Relaxed structures: W2MoN3

One point defect at a time was put into W2MoN3: N vacancy; W-on-Mo antisite. The perfect cell has 36 atoms. Its lattice was held, and the atoms relaxed.

W2MoN3 (C2), relaxed in r2SCAN:
{"group": "C2", "cell": {"a": 8.567, "b": 4.946, "c": 6.425, "beta": 116.39}, "sites": [["Mo", "4c", 0.1665, 0.0002, 0.4993], ["N", "4c", 0.0786, 0.3346, 0.2424], ["N", "4c", 0.0854, 0.8293, 0.7575], ["N", "4c", 0.2492, 0.8359, 0.2424], ["W", "2a", 0, 0, 0], ["W", "2b", 0, 0.5, 0.5], ["W", "4c", 0.1675, 0.5, 0.0024]]}

W2MoN3 (C2), relaxed in PBEsol:
{"group": "C2", "cell": {"a": 8.536, "b": 4.928, "c": 6.384, "beta": 116.47}, "sites": [["Mo", "4c", 0.1665, 0.0002, 0.4994], ["N", "4c", 0.0793, 0.3343, 0.244], ["N", "4c", 0.0849, 0.8297, 0.7559], ["N", "4c", 0.2495, 0.8356, 0.2439], ["W", "2a", 0, 0.0001, 0], ["W", "2b", 0, 0.5001, 0.5], ["W", "4c", 0.1675, 0.5001, 0.0023]]}

A neutral N vacancy in W2MoN3 (C2), 36-atom cell, relaxed in r2SCAN:
35
Lattice="0 2.8558 -5.7553 0 -5.7116 -5.7553 -7.4196 4.2837 0" pbc="T T T"
W -2.491 -1.435 -11.471
Mo -2.48 -1.419 -8.652
W -4.938 -0.005 -8.657
Mo -0.01 -2.836 -8.628
Mo -2.47 1.422 -8.628
N -1.679 -2.872 -7.16
N -4.118 -1.415 -7.247
N -4.116 1.416 -7.158
N -6.603 2.885 -7.188
N -6.58 -0.013 -7.133
N -1.636 0.004 -7.139
W -0.003 -2.861 -5.774
W -2.478 -1.442 -5.757
W -4.947 -0.002 -5.756
W -2.477 1.435 -5.753
W -0.001 2.851 -5.752
W -4.931 2.863 -5.738
W -7.408 4.286 -5.744
W -4.938 5.697 -5.746
N -1.634 -2.872 -4.351
N -4.14 -1.453 -4.372
N -6.611 0.013 -4.36
N -1.654 0.016 -4.353
N -6.577 2.834 -4.368
N -4.116 1.441 -4.328
N -1.663 2.853 -4.337
N -6.563 5.716 -4.335
Mo -4.955 0.001 -2.883
Mo -0.002 -0.012 -2.873
W -7.417 1.43 -2.881
W -2.477 1.432 -2.87
Mo -4.939 2.873 -2.895
N -1.666 0.01 -1.409
N -4.094 1.433 -1.357
N -6.609 2.84 -1.405

A neutral N vacancy in W2MoN3 (C2), 36-atom cell, relaxed in PBEsol:
35
Lattice="0 2.8454 -5.7152 0 -5.6908 -5.7152 -7.3926 4.2681 0" pbc="T T T"
W -2.479 -1.429 -11.397
Mo -0.007 -2.832 -8.571
Mo -2.466 -1.414 -8.585
W -4.923 -0.001 -8.59
Mo -2.464 1.416 -8.571
N -4.104 -1.413 -7.202
N -1.668 -2.86 -7.116
N -6.558 -0.011 -7.095
N -1.631 0.004 -7.1
N -4.101 1.412 -7.116
N -6.579 2.87 -7.141
W -0.002 -2.849 -5.73
W -2.469 -1.435 -5.718
W -4.928 -0.002 -5.713
W -2.467 1.43 -5.715
W -0.001 2.841 -5.711
W -4.917 2.85 -5.703
W -7.381 4.27 -5.703
W -4.922 5.68 -5.712
N -1.634 -2.863 -4.313
N -4.123 -1.449 -4.333
N -6.584 0.011 -4.32
N -1.647 0.014 -4.312
N -4.104 1.438 -4.291
N -6.55 2.828 -4.327
N -1.658 2.847 -4.3
N -6.537 5.694 -4.301
W -0.001 -2.843 -2.861
Mo -4.934 0.001 -2.861
Mo 0.001 -0.006 -2.853
W -2.469 1.428 -2.85
Mo -4.925 2.856 -2.869
N -1.656 0.009 -1.406
N -4.083 1.427 -1.352
N -6.584 2.832 -1.405

A neutral W-on-Mo antisite in W2MoN3 (C2), 36-atom cell, relaxed in r2SCAN:
36
Lattice="0 2.8558 -5.7553 0 -5.7116 -5.7553 -7.4196 4.2837 0" pbc="T T T"
W -2.474 -1.427 -11.497
Mo -0.003 -2.856 -8.639
Mo -2.471 -1.434 -8.627
W -4.952 0.007 -8.631
W -0.004 -0.01 -8.632
Mo -4.951 2.856 -8.633
N -4.136 -1.423 -7.183
N -1.658 -2.87 -7.142
N -6.576 0 -7.147
N -1.627 -0.005 -7.15
N -4.137 1.411 -7.146
N -6.605 2.873 -7.143
W -7.417 -1.426 -5.76
W -2.472 -1.431 -5.751
W -7.417 1.427 -5.765
W -2.475 1.43 -5.772
W -4.95 2.857 -5.764
W -4.949 5.709 -5.758
W -4.953 -0.001 -5.743
W -7.414 4.285 -5.743
N -1.628 -2.854 -4.364
N -4.129 -1.445 -4.364
N -6.607 0.01 -4.364
N -1.66 0.018 -4.363
N -1.652 2.837 -4.368
N -6.578 5.718 -4.367
N -4.11 1.445 -4.329
N -6.585 2.838 -4.331
N -4.143 4.283 -4.335
Mo -2.475 -1.427 -2.882
Mo 0 0.005 -2.876
W -2.463 1.432 -2.879
W -4.946 2.856 -2.879
N -1.655 0.02 -1.39
N -4.11 1.44 -1.422
N -6.59 2.84 -1.426

A neutral W-on-Mo antisite in W2MoN3 (C2), 36-atom cell, relaxed in PBEsol:
36
Lattice="0 2.8454 -5.7152 0 -5.6908 -5.7152 -7.3926 4.2681 0" pbc="T T T"
W -2.465 -1.422 -11.418
Mo -0.002 -2.846 -8.577
Mo -2.461 -1.427 -8.568
W -4.933 0.006 -8.57
W -0.005 -0.009 -8.573
Mo -4.932 2.843 -8.573
N -1.651 -2.858 -7.103
N -4.12 -1.418 -7.135
N -6.554 0 -7.105
N -1.623 -0.004 -7.108
N -4.12 1.408 -7.106
N -6.579 2.862 -7.104
W -7.391 -1.421 -5.718
W -2.464 -1.425 -5.712
W -4.934 -0.001 -5.703
W -7.39 1.422 -5.726
W -2.466 1.425 -5.731
W -4.932 2.846 -5.726
W -7.388 4.27 -5.703
W -4.931 5.689 -5.717
N -1.624 -2.843 -4.326
N -4.112 -1.438 -4.324
N -6.582 0.01 -4.325
N -1.652 0.015 -4.323
N -4.097 1.437 -4.295
N -6.562 2.83 -4.297
N -1.645 2.829 -4.326
N -4.125 4.267 -4.3
N -6.556 5.696 -4.325
Mo -2.465 -1.423 -2.861
Mo -0.002 0.004 -2.856
W -2.456 1.424 -2.859
W -4.929 2.845 -2.859
N -1.648 0.018 -1.389
N -4.096 1.434 -1.416
N -6.567 2.832 -1.418
